Relaxed structures: SnPt2S2Se4

In SnPt2S2Se4, every Pt atom was replaced by Ti, Zr or Hf. Each began in the structure of SnPt2S2Se4, and the atoms and the lattice relaxed within its symmetry.

SnPt2S2Se4 (C2), relaxed in rVV10 (our DFT code):
{"group": "C2", "cell": {"a": 6.51, "b": 11.326, "c": 5.723, "beta": 92.79}, "sites": [["Pt", "2a", 0, 0.33, 0], ["Pt", "2a", 0, 0.6673, 0], ["S", "4c", 0.19, 0.1771, 0.2222], ["Se", "4c", 0.1547, 0.4984, 0.2526], ["Se", "4c", 0.1865, 0.8242, 0.2565], ["Sn", "2a", 0, 0.0035, 0]]}

SnPt2S2Se4 (C2), relaxed in r2SCAN+rVV10 (our DFT code):
{"group": "C2", "cell": {"a": 6.354, "b": 11.045, "c": 5.929, "beta": 93.01}, "sites": [["Pt", "2a", 0, 0.3301, 0], ["Pt", "2a", 0, 0.6672, 0], ["S", "4c", 0.1903, 0.1771, 0.2133], ["Se", "4c", 0.1554, 0.4986, 0.2401], ["Se", "4c", 0.1876, 0.8239, 0.2432], ["Sn", "2a", 0, 0.0034, 0]]}

SnPt2S2Se4 (C2), relaxed in HSE06+D3(BJ) (our DFT code):
{"group": "C2", "cell": {"a": 6.298, "b": 10.949, "c": 5.545, "beta": 92.06}, "sites": [["Pt", "2a", 0, 0.3302, 0], ["Pt", "2a", 0, 0.6672, 0], ["S", "4c", 0.1862, 0.1762, 0.225], ["Se", "4c", 0.1537, 0.4986, 0.2531], ["Se", "4c", 0.1829, 0.8248, 0.2568], ["Sn", "2a", 0, 0.0034, 0]]}

SnPt2S2Se4 (C2), relaxed in optB88-vdW (SIESTA):
{"group": "C2", "cell": {"a": 6.481, "b": 11.296, "c": 5.894, "beta": 93.43}, "sites": [["Pt", "2a", 0, 0.329, 0], ["Pt", "2a", 0, 0.6672, 0], ["S", "4c", 0.1927, 0.178, 0.2174], ["Se", "4c", 0.1579, 0.4985, 0.25], ["Se", "4c", 0.1891, 0.8239, 0.2535], ["Sn", "2a", 0, 0.003, 0]]}

SnTi2S2Se4 (C2), relaxed in rVV10 (our DFT code):
{"group": "C2", "cell": {"a": 6.301, "b": 11.375, "c": 5.867, "beta": 90.49}, "sites": [["S", "4c", 0.1811, 0.8215, 0.7604], ["Se", "4c", 0.1419, 0.5003, 0.7448], ["Se", "4c", 0.1787, 0.1762, 0.7284], ["Sn", "2a", 0, 0.9991, 0], ["Ti", "2a", 0, 0.32, 0], ["Ti", "2a", 0, 0.6848, 0]]}

SnTi2S2Se4 (C2), relaxed in r2SCAN+rVV10 (our DFT code):
{"group": "C2", "cell": {"a": 6.217, "b": 10.967, "c": 6.038, "beta": 90.39}, "sites": [["S", "4c", 0.1794, 0.1752, 0.2296], ["Se", "4c", 0.1545, 0.4995, 0.2525], ["Se", "4c", 0.1769, 0.8266, 0.2588], ["Sn", "2a", 0, 0.0019, 0], ["Ti", "2a", 0, 0.324, 0], ["Ti", "2a", 0, 0.6715, 0]]}

SnTi2S2Se4 (C2), relaxed in HSE06+D3(BJ) (our DFT code):
{"group": "C2", "cell": {"a": 6.12, "b": 10.763, "c": 5.814, "beta": 90.36}, "sites": [["S", "4c", 0.179, 0.1754, 0.239], ["Se", "4c", 0.1537, 0.4996, 0.263], ["Se", "4c", 0.1769, 0.8257, 0.2686], ["Sn", "2a", 0, 0.0018, 0], ["Ti", "2a", 0, 0.3257, 0], ["Ti", "2a", 0, 0.671, 0]]}

SnTi2S2Se4 (C2), relaxed in optB88-vdW (SIESTA):
{"group": "C2", "cell": {"a": 6.299, "b": 11.308, "c": 5.998, "beta": 90.18}, "sites": [["S", "4c", 0.1822, 0.8211, 0.7643], ["Se", "4c", 0.1443, 0.5001, 0.7469], ["Se", "4c", 0.1793, 0.176, 0.7336], ["Sn", "2a", 0, 0.9991, 0], ["Ti", "2a", 0, 0.3227, 0], ["Ti", "2a", 0, 0.6837, 0]]}

SnZr2S2Se4 (C2), relaxed in rVV10 (our DFT code):
{"group": "C2", "cell": {"a": 6.587, "b": 11.558, "c": 6.086, "beta": 90.41}, "sites": [["S", "4c", 0.1722, 0.8286, 0.7627], ["Se", "4c", 0.1606, 0.5001, 0.7347], ["Se", "4c", 0.1689, 0.1687, 0.7327], ["Sn", "2a", 0, 0.999, 0], ["Zr", "2a", 0, 0.3316, 0], ["Zr", "2a", 0, 0.6746, 0]]}

SnZr2S2Se4 (C2), relaxed in r2SCAN+rVV10 (our DFT code):
{"group": "C2", "cell": {"a": 6.502, "b": 11.338, "c": 6.19, "beta": 90.02}, "sites": [["S", "4c", 0.1702, 0.8317, 0.7702], ["Se", "4c", 0.1664, 0.5004, 0.7432], ["Se", "4c", 0.1674, 0.1665, 0.7422], ["Sn", "2a", 0, 0.9984, 0], ["Zr", "2a", 0, 0.3326, 0], ["Zr", "2a", 0, 0.6721, 0]]}

SnZr2S2Se4 (C2), relaxed in HSE06+D3(BJ) (our DFT code):
{"group": "C2", "cell": {"a": 6.403, "b": 11.165, "c": 5.945, "beta": 90.08}, "sites": [["S", "4c", 0.1697, 0.8316, 0.7593], ["Se", "4c", 0.1661, 0.5002, 0.7323], ["Se", "4c", 0.1675, 0.167, 0.7316], ["Sn", "2a", 0, 0.9983, 0], ["Zr", "2a", 0, 0.3325, 0], ["Zr", "2a", 0, 0.6717, 0]]}

SnZr2S2Se4 (C2), relaxed in optB88-vdW (SIESTA):
{"group": "C2", "cell": {"a": 6.572, "b": 11.525, "c": 6.173, "beta": 90.18}, "sites": [["S", "4c", 0.1738, 0.8275, 0.7645], ["Se", "4c", 0.1599, 0.4999, 0.7382], ["Se", "4c", 0.1703, 0.1694, 0.7366], ["Sn", "2a", 0, 0.999, 0], ["Zr", "2a", 0, 0.3322, 0], ["Zr", "2a", 0, 0.6751, 0]]}

SnHf2S2Se4 (C2), relaxed in rVV10 (our DFT code):
{"group": "C2", "cell": {"a": 6.55, "b": 11.496, "c": 6.108, "beta": 90.32}, "sites": [["Hf", "2a", 0, 0.3315, 0], ["Hf", "2a", 0, 0.6747, 0], ["S", "4c", 0.1734, 0.8276, 0.7647], ["Se", "4c", 0.1593, 0.5001, 0.7372], ["Se", "4c", 0.1701, 0.1696, 0.7342], ["Sn", "2a", 0, 0.9995, 0]]}

SnHf2S2Se4 (C2), relaxed in HSE06+D3(BJ) (our DFT code):
{"group": "C2", "cell": {"a": 6.382, "b": 11.129, "c": 5.971, "beta": 90.02}, "sites": [["Hf", "2a", 0, 0.3325, 0], ["Hf", "2a", 0, 0.6718, 0], ["S", "4c", 0.1706, 0.8309, 0.7613], ["Se", "4c", 0.1651, 0.5002, 0.7346], ["Se", "4c", 0.1682, 0.1675, 0.7334], ["Sn", "2a", 0, 0.9986, 0]]}

SnHf2S2Se4 (C2), relaxed in optB88-vdW (SIESTA):
{"group": "C2", "cell": {"a": 6.531, "b": 11.471, "c": 6.178, "beta": 90.17}, "sites": [["Hf", "2a", 0, 0.3319, 0], ["Hf", "2a", 0, 0.6755, 0], ["S", "4c", 0.1751, 0.8263, 0.7666], ["Se", "4c", 0.1581, 0.4999, 0.7408], ["Se", "4c", 0.1714, 0.1704, 0.7379], ["Sn", "2a", 0, 0.9995, 0]]}

SnZr2S2Se4 (C2), held on the lattice of SnPt2S2Se4, relaxed in r2SCAN+D3(BJ) (our DFT code):
{"group": "C2", "cell": {"a": 6.352, "b": 11.043, "c": 5.894, "beta": 93.01}, "sites": [["S", "4c", 0.1807, 0.1684, 0.246], ["Se", "4c", 0.1769, 0.5, 0.2733], ["Se", "4c", 0.18, 0.8323, 0.2739], ["Sn", "2a", 0, 0.0016, 0], ["Zr", "2a", 0, 0.3298, 0], ["Zr", "2a", 0, 0.6673, 0]]}

SnZr2S2Se4 (C2), held on the lattice of SnPt2S2Se4, relaxed in rVV10 (our DFT code):
{"group": "C2", "cell": {"a": 6.509, "b": 11.324, "c": 5.737, "beta": 92.79}, "sites": [["S", "4c", 0.1824, 0.1711, 0.2533], ["Se", "4c", 0.1702, 0.5003, 0.2817], ["Se", "4c", 0.181, 0.8302, 0.2824], ["Sn", "2a", 0, 0.0016, 0], ["Zr", "2a", 0, 0.3278, 0], ["Zr", "2a", 0, 0.6677, 0]]}

SnZr2S2Se4 (C2), held on the lattice of SnPt2S2Se4, relaxed in r2SCAN+rVV10 (our DFT code):
{"group": "C2", "cell": {"a": 6.353, "b": 11.045, "c": 5.931, "beta": 93.14}, "sites": [["S", "4c", 0.1813, 0.1684, 0.2451], ["Se", "4c", 0.1775, 0.5, 0.2725], ["Se", "4c", 0.1806, 0.8322, 0.2731], ["Sn", "2a", 0, 0.0016, 0], ["Zr", "2a", 0, 0.3299, 0], ["Zr", "2a", 0, 0.6672, 0]]}

SnZr2S2Se4 (C2), held on the lattice of SnPt2S2Se4, relaxed in HSE06+D3(BJ) (our DFT code):
{"group": "C2", "cell": {"a": 6.298, "b": 10.949, "c": 5.547, "beta": 92.05}, "sites": [["S", "4c", 0.1765, 0.1686, 0.2598], ["Se", "4c", 0.1715, 0.5004, 0.2861], ["Se", "4c", 0.1759, 0.8316, 0.2858], ["Sn", "2a", 0, 0.002, 0], ["Zr", "2a", 0, 0.3296, 0], ["Zr", "2a", 0, 0.6672, 0]]}

SnZr2S2Se4 (C2), held on the lattice of SnPt2S2Se4, relaxed in optB88-vdW (SIESTA):
{"group": "C2", "cell": {"a": 6.48, "b": 11.296, "c": 5.904, "beta": 93.74}, "sites": [["S", "4c", 0.1871, 0.172, 0.2487], ["Se", "4c", 0.1736, 0.5002, 0.2755], ["Se", "4c", 0.1853, 0.8298, 0.2762], ["Sn", "2a", 0, 0.0016, 0], ["Zr", "2a", 0, 0.3273, 0], ["Zr", "2a", 0, 0.667, 0]]}
